Relaxed structures: AlB6N4P3

Biaxial strain was applied to AlB6N4P3 in the (0001) plane. Positive strain is tensile. Indices refer to the conventional cell of the ordered crystal (R3m). The atoms and the rest of the lattice relaxed, so that the only stress is the imposed one.

AlB6N4P3 (R3m), relaxed in HSE06:
{"group": "R3m", "cell": {"a": 2.933, "c": 50.719}, "sites": [["Al", "3a", 0, 0, 0.2838], ["B", "3a", 0, 0, 0.0126], ["B", "3a", 0, 0, 0.1334], ["B", "3a", 0, 0, 0.4268], ["B", "3a", 0, 0, 0.5728], ["B", "3a", 0, 0, 0.72], ["B", "3a", 0, 0, 0.8529], ["N", "3a", 0, 0, 0.0435], ["N", "3a", 0, 0, 0.457], ["N", "3a", 0, 0, 0.6037], ["N", "3a", 0, 0, 0.7502], ["P", "3a", 0, 0, 0.1719], ["P", "3a", 0, 0, 0.3306], ["P", "3a", 0, 0, 0.8909]]}

AlB6N4P3 (R3m), -1.5% biaxial strain in the (0001) plane, relaxed in r2SCAN:
{"group": "R3m", "cell": {"a": 2.902, "c": 51.035}, "sites": [["Al", "3a", 0, 0, 0.7162], ["B", "3a", 0, 0, 0.147], ["B", "3a", 0, 0, 0.2799], ["B", "3a", 0, 0, 0.4272], ["B", "3a", 0, 0, 0.5732], ["B", "3a", 0, 0, 0.8665], ["B", "3a", 0, 0, 0.9873], ["N", "3a", 0, 0, 0.2498], ["N", "3a", 0, 0, 0.3964], ["N", "3a", 0, 0, 0.5431], ["N", "3a", 0, 0, 0.9565], ["P", "3a", 0, 0, 0.1091], ["P", "3a", 0, 0, 0.6696], ["P", "3a", 0, 0, 0.8281]]}

AlB6N4P3 (R3m), -1.5% biaxial strain in the (0001) plane, relaxed in PBEsol:
{"group": "R3m", "cell": {"a": 2.885, "c": 51.242}, "sites": [["Al", "3a", 0, 0, 0.7159], ["B", "3a", 0, 0, 0.1471], ["B", "3a", 0, 0, 0.2797], ["B", "3a", 0, 0, 0.4269], ["B", "3a", 0, 0, 0.5732], ["B", "3a", 0, 0, 0.8668], ["B", "3a", 0, 0, 0.9866], ["N", "3a", 0, 0, 0.2497], ["N", "3a", 0, 0, 0.3969], ["N", "3a", 0, 0, 0.5432], ["N", "3a", 0, 0, 0.9562], ["P", "3a", 0, 0, 0.1096], ["P", "3a", 0, 0, 0.6696], ["P", "3a", 0, 0, 0.8286]]}

AlB6N4P3 (R3m), -1.5% biaxial strain in the (0001) plane, relaxed in HSE06:
{"group": "R3m", "cell": {"a": 2.889, "c": 50.913}, "sites": [["Al", "3a", 0, 0, 0.7161], ["B", "3a", 0, 0, 0.147], ["B", "3a", 0, 0, 0.28], ["B", "3a", 0, 0, 0.4271], ["B", "3a", 0, 0, 0.5733], ["B", "3a", 0, 0, 0.8667], ["B", "3a", 0, 0, 0.9871], ["N", "3a", 0, 0, 0.2498], ["N", "3a", 0, 0, 0.3964], ["N", "3a", 0, 0, 0.5431], ["N", "3a", 0, 0, 0.9564], ["P", "3a", 0, 0, 0.1092], ["P", "3a", 0, 0, 0.6694], ["P", "3a", 0, 0, 0.8283]]}

AlB6N4P3 (R3m), +1.5% biaxial strain in the (0001) plane, relaxed in r2SCAN:
{"group": "R3m", "cell": {"a": 2.991, "c": 50.639}, "sites": [["Al", "3a", 0, 0, 0.2837], ["B", "3a", 0, 0, 0.0122], ["B", "3a", 0, 0, 0.1336], ["B", "3a", 0, 0, 0.4269], ["B", "3a", 0, 0, 0.5727], ["B", "3a", 0, 0, 0.7201], ["B", "3a", 0, 0, 0.8527], ["N", "3a", 0, 0, 0.0433], ["N", "3a", 0, 0, 0.457], ["N", "3a", 0, 0, 0.6039], ["N", "3a", 0, 0, 0.7502], ["P", "3a", 0, 0, 0.1722], ["P", "3a", 0, 0, 0.3305], ["P", "3a", 0, 0, 0.8911]]}

AlB6N4P3 (R3m), +1.5% biaxial strain in the (0001) plane, relaxed in PBEsol:
{"group": "R3m", "cell": {"a": 2.973, "c": 50.665}, "sites": [["Al", "3a", 0, 0, 0.2837], ["B", "3a", 0, 0, 0.0126], ["B", "3a", 0, 0, 0.1335], ["B", "3a", 0, 0, 0.4269], ["B", "3a", 0, 0, 0.5727], ["B", "3a", 0, 0, 0.7201], ["B", "3a", 0, 0, 0.8527], ["N", "3a", 0, 0, 0.0435], ["N", "3a", 0, 0, 0.457], ["N", "3a", 0, 0, 0.6036], ["N", "3a", 0, 0, 0.7503], ["P", "3a", 0, 0, 0.172], ["P", "3a", 0, 0, 0.3306], ["P", "3a", 0, 0, 0.8909]]}

AlB6N4P3 (R3m), +1.5% biaxial strain in the (0001) plane, relaxed in HSE06:
{"group": "R3m", "cell": {"a": 2.977, "c": 50.535}, "sites": [["Al", "3a", 0, 0, 0.2837], ["B", "3a", 0, 0, 0.0125], ["B", "3a", 0, 0, 0.1334], ["B", "3a", 0, 0, 0.4268], ["B", "3a", 0, 0, 0.5728], ["B", "3a", 0, 0, 0.7201], ["B", "3a", 0, 0, 0.8527], ["N", "3a", 0, 0, 0.0434], ["N", "3a", 0, 0, 0.457], ["N", "3a", 0, 0, 0.6038], ["N", "3a", 0, 0, 0.7502], ["P", "3a", 0, 0, 0.1721], ["P", "3a", 0, 0, 0.3306], ["P", "3a", 0, 0, 0.891]]}

AlB6N4P3 (R3m), +3% biaxial strain in the (0001) plane, relaxed in r2SCAN:
{"group": "R3m", "cell": {"a": 3.035, "c": 50.472}, "sites": [["Al", "3a", 0, 0, 0.2836], ["B", "3a", 0, 0, 0.012], ["B", "3a", 0, 0, 0.1337], ["B", "3a", 0, 0, 0.427], ["B", "3a", 0, 0, 0.5727], ["B", "3a", 0, 0, 0.7201], ["B", "3a", 0, 0, 0.8526], ["N", "3a", 0, 0, 0.0432], ["N", "3a", 0, 0, 0.4571], ["N", "3a", 0, 0, 0.604], ["N", "3a", 0, 0, 0.7502], ["P", "3a", 0, 0, 0.1723], ["P", "3a", 0, 0, 0.3305], ["P", "3a", 0, 0, 0.8912]]}

AlB6N4P3 (R3m), +3% biaxial strain in the (0001) plane, relaxed in PBEsol:
{"group": "R3m", "cell": {"a": 3.017, "c": 50.453}, "sites": [["Al", "3a", 0, 0, 0.7164], ["B", "3a", 0, 0, 0.1474], ["B", "3a", 0, 0, 0.2799], ["B", "3a", 0, 0, 0.4273], ["B", "3a", 0, 0, 0.5731], ["B", "3a", 0, 0, 0.8665], ["B", "3a", 0, 0, 0.9877], ["N", "3a", 0, 0, 0.2498], ["N", "3a", 0, 0, 0.3962], ["N", "3a", 0, 0, 0.5429], ["N", "3a", 0, 0, 0.9567], ["P", "3a", 0, 0, 0.1089], ["P", "3a", 0, 0, 0.6694], ["P", "3a", 0, 0, 0.8279]]}

AlB6N4P3 (R3m), +3% biaxial strain in the (0001) plane, relaxed in HSE06:
{"group": "R3m", "cell": {"a": 3.021, "c": 50.358}, "sites": [["Al", "3a", 0, 0, 0.2836], ["B", "3a", 0, 0, 0.0123], ["B", "3a", 0, 0, 0.1335], ["B", "3a", 0, 0, 0.4269], ["B", "3a", 0, 0, 0.5727], ["B", "3a", 0, 0, 0.7201], ["B", "3a", 0, 0, 0.8526], ["N", "3a", 0, 0, 0.0433], ["N", "3a", 0, 0, 0.4571], ["N", "3a", 0, 0, 0.6039], ["N", "3a", 0, 0, 0.7502], ["P", "3a", 0, 0, 0.1722], ["P", "3a", 0, 0, 0.3306], ["P", "3a", 0, 0, 0.8911]]}

AlB6N4P3 (R3m), +3% biaxial strain in the (0001) plane, other dimensions held, relaxed in r2SCAN:
{"group": "R3m", "cell": {"a": 3.035, "c": 50.821}, "sites": [["Al", "3a", 0, 0, 0.2836], ["B", "3a", 0, 0, 0.0121], ["B", "3a", 0, 0, 0.1337], ["B", "3a", 0, 0, 0.427], ["B", "3a", 0, 0, 0.5727], ["B", "3a", 0, 0, 0.7201], ["B", "3a", 0, 0, 0.8526], ["N", "3a", 0, 0, 0.0432], ["N", "3a", 0, 0, 0.457], ["N", "3a", 0, 0, 0.6039], ["N", "3a", 0, 0, 0.7501], ["P", "3a", 0, 0, 0.1723], ["P", "3a", 0, 0, 0.3306], ["P", "3a", 0, 0, 0.8912]]}

AlB6N4P3 (R3m), +3% biaxial strain in the (0001) plane, other dimensions held, relaxed in PBEsol:
{"group": "R3m", "cell": {"a": 3.017, "c": 50.908}, "sites": [["Al", "3a", 0, 0, 0.7164], ["B", "3a", 0, 0, 0.1474], ["B", "3a", 0, 0, 0.2799], ["B", "3a", 0, 0, 0.4273], ["B", "3a", 0, 0, 0.5731], ["B", "3a", 0, 0, 0.8665], ["B", "3a", 0, 0, 0.9875], ["N", "3a", 0, 0, 0.2498], ["N", "3a", 0, 0, 0.3964], ["N", "3a", 0, 0, 0.543], ["N", "3a", 0, 0, 0.9566], ["P", "3a", 0, 0, 0.109], ["P", "3a", 0, 0, 0.6693], ["P", "3a", 0, 0, 0.8279]]}

AlB6N4P3 (R3m), +3% biaxial strain in the (0001) plane, other dimensions held, relaxed in HSE06:
{"group": "R3m", "cell": {"a": 3.021, "c": 50.717}, "sites": [["Al", "3a", 0, 0, 0.2836], ["B", "3a", 0, 0, 0.0124], ["B", "3a", 0, 0, 0.1335], ["B", "3a", 0, 0, 0.4269], ["B", "3a", 0, 0, 0.5727], ["B", "3a", 0, 0, 0.7201], ["B", "3a", 0, 0, 0.8526], ["N", "3a", 0, 0, 0.0433], ["N", "3a", 0, 0, 0.457], ["N", "3a", 0, 0, 0.6038], ["N", "3a", 0, 0, 0.7502], ["P", "3a", 0, 0, 0.1722], ["P", "3a", 0, 0, 0.3307], ["P", "3a", 0, 0, 0.8911]]}
